Relaxed structures: InGaAl4Sb4P2

In InGaAl4Sb4P2, every Sb atom was replaced by As or Bi. Each began in the structure of InGaAl4Sb4P2, and the atoms and the lattice relaxed within its symmetry.

InGaAl4Sb4P2 (Cm), relaxed in r2SCAN (VASP):
{"group": "Cm", "cell": {"a": 22.069, "b": 4.235, "c": 7.366, "beta": 109.45}, "sites": [["Al", "2a", 0.0046, 0.5, 0.5071], ["Al", "2a", 0.1699, 0, 0.4811], ["Al", "2a", 0.1709, 0.5, 0.0281], ["Al", "2a", 0.4881, 0.5, 0.986], ["Ga", "2a", 0.3377, 0, 0.9886], ["In", "2a", 0.3283, 0.5, 0.5121], ["P", "2a", 0.2046, 0.5, 0.375], ["P", "2a", 0.3736, 0.5, 0.8827], ["Sb", "2a", 0.0412, 0.5, 0.884], ["Sb", "2a", 0.0428, 0, 0.3655], ["Sb", "2a", 0.2102, 0, 0.8727], ["Sb", "2a", 0.3782, 0, 0.3672]]}

InGaAl4Sb4P2 (Cm), relaxed in LDA (GPAW):
{"group": "Cm", "cell": {"a": 21.769, "b": 4.186, "c": 7.266, "beta": 109.43}, "sites": [["Al", "2a", 0.005, 0.5, 0.5075], ["Al", "2a", 0.17, 0, 0.4816], ["Al", "2a", 0.171, 0.5, 0.0279], ["Al", "2a", 0.488, 0.5, 0.9849], ["Ga", "2a", 0.3372, 0, 0.9891], ["In", "2a", 0.3285, 0.5, 0.5116], ["P", "2a", 0.2051, 0.5, 0.3763], ["P", "2a", 0.3729, 0.5, 0.8813], ["Sb", "2a", 0.0414, 0.5, 0.8849], ["Sb", "2a", 0.0428, 0, 0.3645], ["Sb", "2a", 0.2099, 0, 0.8725], ["Sb", "2a", 0.3783, 0, 0.368]]}

InGaAl4Sb4P2 (Cm), relaxed in r2SCAN+D3(BJ) (GPAW):
{"group": "Cm", "cell": {"a": 21.947, "b": 4.214, "c": 7.325, "beta": 109.45}, "sites": [["Al", "2a", 0.0047, 0.5, 0.507], ["Al", "2a", 0.1699, 0, 0.4815], ["Al", "2a", 0.1709, 0.5, 0.0273], ["Al", "2a", 0.4884, 0.5, 0.9859], ["Ga", "2a", 0.3374, 0, 0.9893], ["In", "2a", 0.3283, 0.5, 0.512], ["P", "2a", 0.2046, 0.5, 0.375], ["P", "2a", 0.3735, 0.5, 0.8826], ["Sb", "2a", 0.0413, 0.5, 0.8839], ["Sb", "2a", 0.0429, 0, 0.3655], ["Sb", "2a", 0.2101, 0, 0.8725], ["Sb", "2a", 0.3782, 0, 0.3675]]}

InGaAl4As4P2 (Cm), relaxed in PBEsol (VASP):
{"group": "Cm", "cell": {"a": 20.843, "b": 4.007, "c": 6.955, "beta": 109.47}, "sites": [["Al", "2a", 0.0027, 0.5, 0.5022], ["Al", "2a", 0.1668, 0, 0.4943], ["Al", "2a", 0.1672, 0.5, 0.0053], ["Al", "2a", 0.4972, 0.5, 0.9987], ["As", "2a", 0.0409, 0.5, 0.8764], ["As", "2a", 0.0425, 0, 0.3739], ["As", "2a", 0.2093, 0, 0.874], ["As", "2a", 0.3791, 0, 0.3655], ["Ga", "2a", 0.335, 0, 0.9963], ["In", "2a", 0.3311, 0.5, 0.5046], ["P", "2a", 0.2022, 0.5, 0.3692], ["P", "2a", 0.3761, 0.5, 0.8896]]}

InGaAl4As4P2 (Cm), relaxed in LDA (GPAW):
{"group": "Cm", "cell": {"a": 20.681, "b": 3.98, "c": 6.901, "beta": 109.47}, "sites": [["Al", "2a", 0.0025, 0, 0.0013], ["Al", "2a", 0.3328, 0, 0.9947], ["Al", "2a", 0.3332, 0.5, 0.5055], ["Al", "2a", 0.4974, 0, 0.4977], ["As", "2a", 0.121, 0.5, 0.6333], ["As", "2a", 0.2911, 0.5, 0.1261], ["As", "2a", 0.4576, 0.5, 0.6261], ["As", "2a", 0.459, 0, 0.1236], ["Ga", "2a", 0.1652, 0.5, 0.0036], ["In", "2a", 0.1689, 0, 0.4959], ["P", "2a", 0.1237, 0, 0.1118], ["P", "2a", 0.2976, 0, 0.6304]]}

InGaAl4As4P2 (Cm), relaxed in r2SCAN+D3(BJ) (GPAW):
{"group": "Cm", "cell": {"a": 20.795, "b": 3.997, "c": 6.936, "beta": 109.48}, "sites": [["Al", "2a", 0.0026, 0.5, 0.502], ["Al", "2a", 0.1666, 0, 0.4946], ["Al", "2a", 0.167, 0.5, 0.0048], ["Al", "2a", 0.4977, 0.5, 0.9992], ["As", "2a", 0.0409, 0.5, 0.876], ["As", "2a", 0.0425, 0, 0.3743], ["As", "2a", 0.209, 0, 0.8739], ["As", "2a", 0.3793, 0, 0.3663], ["Ga", "2a", 0.3349, 0, 0.9968], ["In", "2a", 0.331, 0.5, 0.5041], ["P", "2a", 0.202, 0.5, 0.3689], ["P", "2a", 0.3766, 0.5, 0.8893]]}

InGaAl4Bi4P2 (Cm), relaxed in PBEsol (VASP):
{"group": "Cm", "cell": {"a": 22.424, "b": 4.295, "c": 7.514, "beta": 109.53}, "sites": [["Al", "2a", 0.0071, 0.5, 0.4996], ["Al", "2a", 0.1707, 0, 0.8659], ["Al", "2a", 0.1733, 0.5, 0.3069], ["Al", "2a", 0.4832, 0.5, 0.9886], ["Bi", "2a", 0.0422, 0.5, 0.1921], ["Bi", "2a", 0.0423, 0, 0.7256], ["Bi", "2a", 0.2091, 0, 0.5473], ["Bi", "2a", 0.3792, 0, 0.3925], ["Ga", "2a", 0.3382, 0, 0.6941], ["In", "2a", 0.3278, 0.5, 0.141], ["P", "2a", 0.206, 0.5, 0.0322], ["P", "2a", 0.3709, 0.5, 0.8641]]}

InGaAl4Bi4P2 (Cm), relaxed in LDA (GPAW):
{"group": "Cm", "cell": {"a": 22.213, "b": 4.263, "c": 7.43, "beta": 109.52}, "sites": [["Al", "2a", 0.0068, 0.5, 0.5011], ["Al", "2a", 0.1708, 0, 0.8654], ["Al", "2a", 0.173, 0.5, 0.3075], ["Al", "2a", 0.4838, 0.5, 0.9895], ["Bi", "2a", 0.042, 0.5, 0.1933], ["Bi", "2a", 0.0425, 0, 0.7258], ["Bi", "2a", 0.2093, 0, 0.5472], ["Bi", "2a", 0.3789, 0, 0.3904], ["Ga", "2a", 0.3378, 0, 0.6914], ["In", "2a", 0.3278, 0.5, 0.1413], ["P", "2a", 0.2062, 0.5, 0.0325], ["P", "2a", 0.3712, 0.5, 0.8647]]}

InGaAl4Bi4P2 (Cm), relaxed in r2SCAN+D3(BJ) (GPAW):
{"group": "Cm", "cell": {"a": 22.384, "b": 4.293, "c": 7.485, "beta": 109.5}, "sites": [["Al", "2a", 0.0064, 0.5, 0.5019], ["Al", "2a", 0.1706, 0, 0.865], ["Al", "2a", 0.1726, 0.5, 0.3077], ["Al", "2a", 0.4845, 0.5, 0.9896], ["Bi", "2a", 0.0417, 0.5, 0.1948], ["Bi", "2a", 0.0426, 0, 0.7248], ["Bi", "2a", 0.2095, 0, 0.5474], ["Bi", "2a", 0.3787, 0, 0.3899], ["Ga", "2a", 0.338, 0, 0.6908], ["In", "2a", 0.3276, 0.5, 0.1406], ["P", "2a", 0.2056, 0.5, 0.0328], ["P", "2a", 0.3721, 0.5, 0.8647]]}

InGaAl4As4P2 (Cm), held on the lattice of InGaAl4Sb4P2, relaxed in r2SCAN (VASP):
{"group": "Cm", "cell": {"a": 22.069, "b": 4.235, "c": 7.366, "beta": 109.45}, "sites": [["Al", "2a", 0.0021, 0.5, 0.5011], ["Al", "2a", 0.1658, 0, 0.4927], ["Al", "2a", 0.1669, 0.5, 0.0062], ["Al", "2a", 0.4974, 0.5, 0.9989], ["As", "2a", 0.0406, 0.5, 0.8752], ["As", "2a", 0.0421, 0, 0.374], ["As", "2a", 0.2089, 0, 0.8745], ["As", "2a", 0.3792, 0, 0.3671], ["Ga", "2a", 0.3357, 0, 0.9991], ["In", "2a", 0.3318, 0.5, 0.5036], ["P", "2a", 0.2025, 0.5, 0.3692], ["P", "2a", 0.377, 0.5, 0.8885]]}

InGaAl4As4P2 (Cm), held on the lattice of InGaAl4Sb4P2, relaxed in PBEsol (VASP):
{"group": "Cm", "cell": {"a": 21.996, "b": 4.225, "c": 7.343, "beta": 109.42}, "sites": [["Al", "2a", 0.0021, 0.5, 0.5013], ["Al", "2a", 0.1661, 0, 0.4929], ["Al", "2a", 0.1672, 0.5, 0.0068], ["Al", "2a", 0.4972, 0.5, 0.9985], ["As", "2a", 0.0406, 0.5, 0.8756], ["As", "2a", 0.0421, 0, 0.3737], ["As", "2a", 0.2091, 0, 0.8747], ["As", "2a", 0.3789, 0, 0.3668], ["Ga", "2a", 0.3356, 0, 0.9983], ["In", "2a", 0.3317, 0.5, 0.5037], ["P", "2a", 0.2028, 0.5, 0.3699], ["P", "2a", 0.3765, 0.5, 0.8879]]}

InGaAl4As4P2 (Cm), held on the lattice of InGaAl4Sb4P2, relaxed in LDA (GPAW):
{"group": "Cm", "cell": {"a": 21.77, "b": 4.186, "c": 7.267, "beta": 109.44}, "sites": [["Al", "2a", 0.0027, 0, 0.0016], ["Al", "2a", 0.3328, 0, 0.9935], ["Al", "2a", 0.3337, 0.5, 0.5066], ["Al", "2a", 0.4979, 0, 0.4988], ["As", "2a", 0.1214, 0.5, 0.6326], ["As", "2a", 0.2909, 0.5, 0.1253], ["As", "2a", 0.4579, 0.5, 0.6263], ["As", "2a", 0.4593, 0, 0.1244], ["Ga", "2a", 0.1647, 0.5, 0.0018], ["In", "2a", 0.1683, 0, 0.4964], ["P", "2a", 0.1235, 0, 0.113], ["P", "2a", 0.2969, 0, 0.6297]]}

InGaAl4As4P2 (Cm), held on the lattice of InGaAl4Sb4P2, relaxed in r2SCAN+D3(BJ) (GPAW):
{"group": "Cm", "cell": {"a": 21.947, "b": 4.214, "c": 7.325, "beta": 109.45}, "sites": [["Al", "2a", 0.0021, 0.5, 0.501], ["Al", "2a", 0.166, 0, 0.4932], ["Al", "2a", 0.167, 0.5, 0.0061], ["Al", "2a", 0.4975, 0.5, 0.9989], ["As", "2a", 0.0407, 0.5, 0.8752], ["As", "2a", 0.0421, 0, 0.374], ["As", "2a", 0.2089, 0, 0.8746], ["As", "2a", 0.379, 0, 0.3671], ["Ga", "2a", 0.3355, 0, 0.9989], ["In", "2a", 0.3317, 0.5, 0.5034], ["P", "2a", 0.2026, 0.5, 0.3695], ["P", "2a", 0.3769, 0.5, 0.888]]}
